Trigonal GaAl7P8 from first principles

The starting structure is that of AlP (F-43m), with 1/8 of the Al replaced by Ga in one ordered arrangement.

We optimised the atoms and lattice with plane-wave PBEsol in VASP, keeping the symmetry. For comparison we relaxed it with the machine-learned potential PET-MAD-S 1.6+D3(BJ).

Computing times, on virtual CPUs of a shared server
Method | k-points | One run
PBEsol (VASP) | 7×7×7 | 4.1 min on 2 CPUs
PET-MAD-S 1.6+D3(BJ) | n/a | under 1 s on 1 CPU
One run is the wall time to compute the 16-atom cell from scratch, at fixed geometry with those k-points, plus any analysis of its bands, orbitals and charges, which differs between methods.

The formation energy's elemental references include orthorhombic P.

The crystal is trigonal (R3m). Its primitive cell in POSCAR format:
GaAl7P8
1.0
0 0 3.8663
0.2949 -3.3353 -1.9332
25.0498 3.3353 1.9332
Al P Ga
7 8 1
Direct
0.0001 0.9999 0.9997
0.3752 0.6248 0.8745
0.1249 0.8751 0.6253
0.4999 0.5001 0.5003
0.875 0.125 0.3751
0.25 0.75 0.25
0.625 0.375 0.1249
0.3439 0.6561 0.9684
0.7188 0.2812 0.8435
0.0937 0.9063 0.719
0.4686 0.5314 0.5941
0.8437 0.1563 0.469
0.2187 0.7813 0.3438
0.5938 0.4062 0.2187
0.9688 0.0312 0.0936
0.75 0.25 0.75

Property | PBEsol | PET-MAD-S 1.6+D3(BJ)
Band gap (eV) | 1.37 | n/a
Formation energy (eV/atom) | −0.552 | −0.694
Volume per atom (Å³) | 20.43 | 20.19
Bulk modulus (GPa) | n/a | 82
Harmonic-mean electron mass (m_e) | 0.328 | n/a
Harmonic-mean hole mass (m_e) | 0.36 | n/a

In PBEsol the gap is indirect; the valence edge is mainly P p; the conduction edge is mainly Al p and P s.

At 0 K, PET-MAD-S 1.6+D3(BJ) finds no imaginary vibration in a supercell of 64 atoms.